Computed properties of HfTiTe4 (P2/c)

This crystal was derived from HfTiTe4 (P2/m) by rearranging the Ti and Hf atoms into a pattern of space group P2/c.

Our DFT code relaxed the cell in r2SCAN+D3(BJ), with our DFT code's soft PAW datasets, plane waves to 500 eV, Gaussian smearing of 0.1 eV. That geometry also served for the hybrid HSE06+D3(BJ) (our DFT code) and the hybrid HSE12s (our DFT code). A copy was also relaxed with rVV10 (our DFT code).

Computing times, on virtual CPUs of a shared AMD EPYC server
Method | k-points | One run
r2SCAN+D3(BJ) (our DFT code) | 5×4×5 | 2 min on 2 CPUs
r2SCAN+D3(BJ) (VASP) | 5×4×5 | not given
rVV10 (our DFT code) | 5×4×5 | 2.2 min on 1 CPU
r2SCAN+rVV10 (VASP) | 5×4×5 | not given
v2-sregTM (VASP) | 5×4×5 | not given
HSE06+D3(BJ) (our DFT code) | 5×4×5 | 2.4 min on 8 CPUs
HSE12s (our DFT code) | 5×4×5 | 2.6 min on 8 CPUs
One run is the wall time to compute the 12-atom cell from scratch, at fixed geometry with those k-points, plus any analysis of its bands, orbitals and charges, which differs between methods.

HSE06+D3(BJ) tends to make a metal's bands too wide and its moments too large, so a GGA is often nearer to measurement. HSE12s tends to make a metal's bands too wide and its moments too large, so a GGA is often nearer to measurement. HSE12s is a refit of the screened hybrid HSE06, with more exact exchange of half the range. The density of states is a broadened average over interpolated bands, and can be 20% or more from the value at the Fermi level itself.

The crystal is monoclinic (P2/c). Its primitive cell in POSCAR format:
HfTiTe4
1.0
-0.0026 0 6.6528
-0.0032 7.7666 0
-6.7053 -0.0028 -0.0168
Ti Hf Te
2 2 8
Direct
0 0.2475 0.5
0 0.0025 0
0 0.7506 0.5
0 0.4994 0
0.2553 0.007 0.6716
0.2616 0.494 0.6626
0.7447 0.007 0.3284
0.7384 0.494 0.3374
0.7447 0.243 0.8284
0.7384 0.756 0.8374
0.2553 0.243 0.1716
0.2616 0.756 0.1626

Method | Formation energy (eV/atom) | Volume per atom (Å³) | Density of states within 0.4 eV of E_F (states/eV per atom)
r2SCAN+D3(BJ) | −0.896 | 28.87 | 0.38
HSE06+D3(BJ) | n/a | n/a | 0.25
rVV10 | −0.696 | 29.66 | 0.48
HSE12s | n/a | n/a | 0.23

It has no band gap in r2SCAN+D3(BJ), and the states at the Fermi level are mainly Ti d and Te p. It has none in HSE06+D3(BJ) or HSE12s either.